Computed properties of MgCd4O5 (R3m)

This crystal was built from MgZn4O5 (R3m; itself made from ZnO by substitution) by replacing Zn by Cd.

How was it computed?
We optimised the atoms and lattice with plane-wave PBE in VASP, keeping the symmetry. For comparison we relaxed it with the machine-learned potential MACE-MPA-0.

Computing times, on virtual CPUs of a shared server
Method | k-points | One run
PBE (VASP) | 8×8×8 | 1.7 min on 4 CPUs
MACE-MPA-0 | n/a | under 1 s on 1 CPU
One run is the wall time to compute the 10-atom cell from scratch, at fixed geometry with those k-points, plus any analysis of its bands, orbitals and charges, which differs between methods.

Where are the atoms?
The crystal is trigonal (R3m). Its primitive cell in fractional coordinates:
a, b, c = 3.549, 3.549, 14.892 Å; α, β, γ = 90°, 96.84°, 60°
O 0.7059 0.6471 0.0588
O 0.5108 0.2446 0.2663
O 0.2904 0.8548 0.4356
O 0.0964 0.4518 0.6446
O 0.9011 0.0494 0.8517
Mg 0.5997 0.2002 0.3996
Cd 0.0014 0.9993 0.0021
Cd 0.8061 0.597 0.2091
Cd 0.3915 0.8043 0.5872
Cd 0.1967 0.4017 0.795

Mg has 4 O at 1.97 to 2.12 Å; Cd has 4 O at 2.21 to 2.24 Å.

What does the calculation predict?
Property | Method and value
Band gap (eV) | PBE gives 0.03
Formation energy (eV/atom) | PBE gives −1.298
Volume per atom (Å³) | PBE gives 16.09, MACE-MPA-0 gives 16.05
Bulk modulus (GPa) | MACE-MPA-0 gives 92

The PBE gap is so narrow that the bands may be crossed or inverted.

What is known of its stability?
At 0 K, MACE-MPA-0 finds no imaginary vibration in a supercell of 40 atoms.